Relaxed structures: MgTiZnGa

In MgTiZnGa, every Zn atom was replaced by Cu, Cd or Hg. Each began in the structure of MgTiZnGa, and the atoms and the lattice relaxed within its symmetry.

MgTiZnGa (Pmmm), relaxed in PBEsol (VASP):
{"group": "Pmmm", "cell": {"a": 3.793, "b": 3.996, "c": 4.161}, "sites": [["Ga", "1d", 0.5, 0, 0.5], ["Mg", "1a", 0, 0, 0], ["Ti", "1g", 0, 0.5, 0.5], ["Zn", "1f", 0.5, 0.5, 0]]}

MgTiZnGa (Pmmm), relaxed in LDA (GPAW):
{"group": "Pmmm", "cell": {"a": 3.751, "b": 3.939, "c": 4.105}, "sites": [["Ga", "1d", 0.5, 0, 0.5], ["Mg", "1a", 0, 0, 0], ["Ti", "1g", 0, 0.5, 0.5], ["Zn", "1f", 0.5, 0.5, 0]]}

MgTiZnGa (Pmmm), relaxed in rMS-RPBEl (VASP):
{"group": "Pmmm", "cell": {"a": 3.826, "b": 4.064, "c": 4.234}, "sites": [["Ga", "1d", 0.5, 0, 0.5], ["Mg", "1a", 0, 0, 0], ["Ti", "1g", 0, 0.5, 0.5], ["Zn", "1f", 0.5, 0.5, 0]]}

MgTiZnGa (Pmmm), relaxed in vdW-DF-C09 (SIESTA):
{"group": "Pmmm", "cell": {"a": 3.812, "b": 3.987, "c": 4.168}, "sites": [["Ga", "1d", 0.5, 0, 0.5], ["Mg", "1a", 0, 0, 0], ["Ti", "1g", 0, 0.5, 0.5], ["Zn", "1f", 0.5, 0.5, 0]]}

MgTiCuGa (Pmmm), unstable to distortion according to a learned potential, relaxed in r2SCAN (VASP):
{"group": "Pmmm", "cell": {"a": 3.453, "b": 4.125, "c": 4.347}, "sites": [["Cu", "1f", 0.5, 0.5, 0], ["Ga", "1d", 0.5, 0, 0.5], ["Mg", "1a", 0, 0, 0], ["Ti", "1g", 0, 0.5, 0.5]]}

MgTiCuGa (Pmmm), unstable to distortion according to a learned potential, relaxed in rMS-RPBEl (VASP):
{"group": "Pmmm", "cell": {"a": 3.414, "b": 4.193, "c": 4.418}, "sites": [["Cu", "1f", 0.5, 0.5, 0], ["Ga", "1d", 0.5, 0, 0.5], ["Mg", "1a", 0, 0, 0], ["Ti", "1g", 0, 0.5, 0.5]]}

MgTiCdGa (Pmmm), relaxed in rMS-RPBEl (VASP):
{"group": "Pmmm", "cell": {"a": 3.952, "b": 4.153, "c": 4.411}, "sites": [["Cd", "1f", 0.5, 0.5, 0], ["Ga", "1d", 0.5, 0, 0.5], ["Mg", "1a", 0, 0, 0], ["Ti", "1g", 0, 0.5, 0.5]]}

MgTiHgGa (Pmmm), relaxed in LDA (GPAW):
{"group": "Pmmm", "cell": {"a": 3.871, "b": 4.027, "c": 4.316}, "sites": [["Ga", "1d", 0.5, 0, 0.5], ["Hg", "1f", 0.5, 0.5, 0], ["Mg", "1a", 0, 0, 0], ["Ti", "1g", 0, 0.5, 0.5]]}

MgTiHgGa (Pmmm), relaxed in r2SCAN (VASP):
{"group": "Pmmm", "cell": {"a": 3.928, "b": 4.1, "c": 4.397}, "sites": [["Ga", "1d", 0.5, 0, 0.5], ["Hg", "1f", 0.5, 0.5, 0], ["Mg", "1a", 0, 0, 0], ["Ti", "1g", 0, 0.5, 0.5]]}

MgTiHgGa (Pmmm), relaxed in rMS-RPBEl (VASP):
{"group": "Pmmm", "cell": {"a": 3.909, "b": 4.152, "c": 4.432}, "sites": [["Ga", "1d", 0.5, 0, 0.5], ["Hg", "1f", 0.5, 0.5, 0], ["Mg", "1a", 0, 0, 0], ["Ti", "1g", 0, 0.5, 0.5]]}

MgTiHgGa (Pmmm), relaxed in vdW-DF-C09 (SIESTA):
{"group": "Pmmm", "cell": {"a": 3.917, "b": 4.064, "c": 4.359}, "sites": [["Ga", "1d", 0.5, 0, 0.5], ["Hg", "1f", 0.5, 0.5, 0], ["Mg", "1a", 0, 0, 0], ["Ti", "1g", 0, 0.5, 0.5]]}

MgTiCdGa (Pmmm), held on the lattice of MgTiZnGa, relaxed in PBEsol (VASP):
{"group": "Pmmm", "cell": {"a": 3.793, "b": 3.996, "c": 4.161}, "sites": [["Cd", "1f", 0.5, 0.5, 0], ["Ga", "1d", 0.5, 0, 0.5], ["Mg", "1a", 0, 0, 0], ["Ti", "1g", 0, 0.5, 0.5]]}

MgTiCdGa (Pmmm), held on the lattice of MgTiZnGa, relaxed in r2SCAN (VASP):
{"group": "Pmmm", "cell": {"a": 3.821, "b": 4.014, "c": 4.176}, "sites": [["Cd", "1f", 0.5, 0.5, 0], ["Ga", "1d", 0.5, 0, 0.5], ["Mg", "1a", 0, 0, 0], ["Ti", "1g", 0, 0.5, 0.5]]}

MgTiCdGa (Pmmm), held on the lattice of MgTiZnGa, relaxed in rMS-RPBEl (VASP):
{"group": "Pmmm", "cell": {"a": 3.827, "b": 4.064, "c": 4.233}, "sites": [["Cd", "1f", 0.5, 0.5, 0], ["Ga", "1d", 0.5, 0, 0.5], ["Mg", "1a", 0, 0, 0], ["Ti", "1g", 0, 0.5, 0.5]]}
